Relaxed structures: ScIn2GaO6

In ScIn2GaO6, every Sc atom was replaced by Al, Lu or Bi. Each began in the structure of ScIn2GaO6, and the atoms and the lattice relaxed within its symmetry.

BiIn2GaO6 (R3), relaxed in PBE (VASP):
{"group": "R3", "cell": {"a": 5.569, "c": 14.901}, "sites": [["Bi", "3a", 0, 0, 0.1343], ["Ga", "3a", 0, 0, 0.6501], ["In", "3a", 0, 0, 0.3503], ["In", "3a", 0, 0, 0.8611], ["O", "9b", 0.0021, 0.6466, 0.9225], ["O", "9b", 0.0684, 0.3779, 0.4123]]}

AlIn2GaO6 (R3), held on the lattice of ScIn2GaO6, relaxed in PBE (VASP):
{"group": "R3", "cell": {"a": 5.391, "c": 14.375}, "sites": [["Al", "3a", 0, 0, 0.1472], ["Ga", "3a", 0, 0, 0.6405], ["In", "3a", 0, 0, 0.3633], ["In", "3a", 0, 0, 0.8581], ["O", "9b", 0.0037, 0.3823, 0.4171], ["O", "9b", 0.023, 0.6307, 0.9132]]}
